Relaxed structures: NaHgPS4

In NaHgPS4, every Na atom was replaced by Li, K or Ag. Each began in the structure of NaHgPS4, and the atoms and the lattice relaxed within its symmetry.

NaHgPS4 (I-4), relaxed in AM05 (VASP):
{"group": "I-4", "cell": {"a": 6.38, "c": 9.311}, "sites": [["Hg", "2b", 0, 0, 0.5], ["Na", "2a", 0, 0, 0], ["P", "2d", 0, 0.5, 0.75], ["S", "8g", 0.1845, 0.2884, 0.6426]]}

NaHgPS4 (I-4), relaxed in BEEF-vdW (VASP):
{"group": "I-4", "cell": {"a": 6.411, "c": 9.548}, "sites": [["Hg", "2b", 0, 0, 0.5], ["Na", "2a", 0, 0, 0], ["P", "2d", 0, 0.5, 0.75], ["S", "8g", 0.1899, 0.2949, 0.6438]]}

NaHgPS4 (I-4), relaxed in r2SCAN+rVV10 (VASP):
{"group": "I-4", "cell": {"a": 6.355, "c": 9.067}, "sites": [["Hg", "2b", 0, 0, 0.5], ["Na", "2a", 0, 0, 0], ["P", "2d", 0, 0.5, 0.75], ["S", "8g", 0.1903, 0.2915, 0.6416]]}

LiHgPS4 (I-4), relaxed in PBEsol (GPAW):
{"group": "I-4", "cell": {"a": 5.892, "c": 9.348}, "sites": [["Hg", "2b", 0, 0, 0.5], ["Li", "2a", 0, 0, 0], ["P", "2d", 0, 0.5, 0.75], ["S", "8g", 0.2066, 0.7228, 0.8582]]}

LiHgPS4 (I-4), relaxed in r2SCAN (VASP):
{"group": "I-4", "cell": {"a": 5.938, "c": 9.361}, "sites": [["Hg", "2b", 0, 0, 0.5], ["Li", "2a", 0, 0, 0], ["P", "2d", 0, 0.5, 0.75], ["S", "8g", 0.2004, 0.7197, 0.86]]}

LiHgPS4 (I-4), relaxed in AM05 (VASP):
{"group": "I-4", "cell": {"a": 5.936, "c": 9.398}, "sites": [["Hg", "2b", 0, 0, 0.5], ["Li", "2a", 0, 0, 0], ["P", "2d", 0, 0.5, 0.75], ["S", "8g", 0.2044, 0.7178, 0.8594]]}

LiHgPS4 (I-4), relaxed in BEEF-vdW (VASP):
{"group": "I-4", "cell": {"a": 5.981, "c": 9.575}, "sites": [["Hg", "2b", 0, 0, 0.5], ["Li", "2a", 0, 0, 0], ["P", "2d", 0, 0.5, 0.75], ["S", "8g", 0.1968, 0.7221, 0.8589]]}

LiHgPS4 (I-4), relaxed in r2SCAN+rVV10 (VASP):
{"group": "I-4", "cell": {"a": 5.871, "c": 9.34}, "sites": [["Hg", "2b", 0, 0, 0.5], ["Li", "2a", 0, 0, 0], ["P", "2d", 0, 0.5, 0.75], ["S", "8g", 0.2025, 0.7242, 0.8587]]}

KHgPS4 (I-4), unstable to distortion according to a learned potential, relaxed in PBEsol (GPAW):
{"group": "I-4", "cell": {"a": 6.844, "c": 8.806}, "sites": [["Hg", "2b", 0, 0, 0.5], ["K", "2a", 0, 0, 0], ["P", "2d", 0, 0.5, 0.75], ["S", "8g", 0.1579, 0.2856, 0.6407]]}

KHgPS4 (I-4), unstable to distortion according to a learned potential, relaxed in r2SCAN (VASP):
{"group": "I-4", "cell": {"a": 6.934, "c": 8.751}, "sites": [["Hg", "2b", 0, 0, 0.5], ["K", "2a", 0, 0, 0], ["P", "2d", 0, 0.5, 0.75], ["S", "8g", 0.1533, 0.2908, 0.6376]]}

KHgPS4 (I-4), unstable to distortion according to a learned potential, relaxed in AM05 (VASP):
{"group": "I-4", "cell": {"a": 6.833, "c": 9.109}, "sites": [["Hg", "2b", 0, 0, 0.5], ["K", "2a", 0, 0, 0], ["P", "2d", 0, 0.5, 0.75], ["S", "8g", 0.1541, 0.2853, 0.6424]]}

KHgPS4 (I-4), unstable to distortion according to a learned potential, relaxed in BEEF-vdW (VASP):
{"group": "I-4", "cell": {"a": 6.999, "c": 9.053}, "sites": [["Hg", "2b", 0, 0, 0.5], ["K", "2a", 0, 0, 0], ["P", "2d", 0, 0.5, 0.75], ["S", "8g", 0.1548, 0.293, 0.6406]]}

KHgPS4 (I-4), unstable to distortion according to a learned potential, relaxed in r2SCAN+rVV10 (VASP) (doubtful: it relaxed to a cell whose proportions differ from the given one's by over 8%):
{"group": "I-4", "cell": {"a": 6.958, "c": 8.431}, "sites": [["Hg", "2b", 0, 0, 0.5], ["K", "2a", 0, 0, 0], ["P", "2d", 0, 0.5, 0.75], ["S", "8g", 0.1548, 0.2917, 0.635]]}

AgHgPS4 (I-4), relaxed in PBEsol (GPAW):
{"group": "I-4", "cell": {"a": 5.852, "c": 9.646}, "sites": [["Ag", "2a", 0, 0, 0], ["Hg", "2b", 0, 0, 0.5], ["P", "2d", 0, 0.5, 0.75], ["S", "8g", 0.2134, 0.7229, 0.8535]]}

AgHgPS4 (I-4), relaxed in AM05 (VASP):
{"group": "I-4", "cell": {"a": 5.908, "c": 9.653}, "sites": [["Ag", "2a", 0, 0, 0], ["Hg", "2b", 0, 0, 0.5], ["P", "2d", 0, 0.5, 0.75], ["S", "8g", 0.2095, 0.718, 0.8555]]}

AgHgPS4 (I-4), relaxed in BEEF-vdW (VASP):
{"group": "I-4", "cell": {"a": 6.049, "c": 9.926}, "sites": [["Ag", "2a", 0, 0, 0], ["Hg", "2b", 0, 0, 0.5], ["P", "2d", 0, 0.5, 0.75], ["S", "8g", 0.2069, 0.7126, 0.8528]]}

AgHgPS4 (I-4), relaxed in r2SCAN+rVV10 (VASP):
{"group": "I-4", "cell": {"a": 5.871, "c": 9.682}, "sites": [["Ag", "2a", 0, 0, 0], ["Hg", "2b", 0, 0, 0.5], ["P", "2d", 0, 0.5, 0.75], ["S", "8g", 0.2126, 0.7194, 0.8525]]}

AgHgPS4 (I-4), held on the lattice of NaHgPS4, relaxed in HSE06 (VASP):
{"group": "I-4", "cell": {"a": 6.378, "c": 9.306}, "sites": [["Ag", "2a", 0, 0, 0], ["Hg", "2b", 0, 0, 0.5], ["P", "2d", 0, 0.5, 0.75], ["S", "8g", 0.1937, 0.3039, 0.6361]]}

AgHgPS4 (I-4), held on the lattice of NaHgPS4, relaxed in PBEsol (GPAW):
{"group": "I-4", "cell": {"a": 6.35, "c": 9.169}, "sites": [["Ag", "2a", 0, 0, 0], ["Hg", "2b", 0, 0, 0.5], ["P", "2d", 0, 0.5, 0.75], ["S", "8g", 0.1951, 0.702, 0.8658]]}

AgHgPS4 (I-4), held on the lattice of NaHgPS4, relaxed in r2SCAN (VASP):
{"group": "I-4", "cell": {"a": 6.399, "c": 9.158}, "sites": [["Ag", "2a", 0, 0, 0], ["Hg", "2b", 0, 0, 0.5], ["P", "2d", 0, 0.5, 0.75], ["S", "8g", 0.1942, 0.6971, 0.8649]]}

AgHgPS4 (I-4), held on the lattice of NaHgPS4, relaxed in AM05 (VASP):
{"group": "I-4", "cell": {"a": 6.379, "c": 9.312}, "sites": [["Ag", "2a", 0, 0, 0], ["Hg", "2b", 0, 0, 0.5], ["P", "2d", 0, 0.5, 0.75], ["S", "8g", 0.1932, 0.6985, 0.8659]]}

AgHgPS4 (I-4), held on the lattice of NaHgPS4, relaxed in BEEF-vdW (VASP):
{"group": "I-4", "cell": {"a": 6.411, "c": 9.547}, "sites": [["Ag", "2a", 0, 0, 0], ["Hg", "2b", 0, 0, 0.5], ["P", "2d", 0, 0.5, 0.75], ["S", "8g", 0.1954, 0.6984, 0.86]]}

AgHgPS4 (I-4), held on the lattice of NaHgPS4, relaxed in r2SCAN+rVV10 (VASP):
{"group": "I-4", "cell": {"a": 6.356, "c": 9.064}, "sites": [["Ag", "2a", 0, 0, 0], ["Hg", "2b", 0, 0, 0.5], ["P", "2d", 0, 0.5, 0.75], ["S", "8g", 0.1961, 0.6999, 0.8641]]}
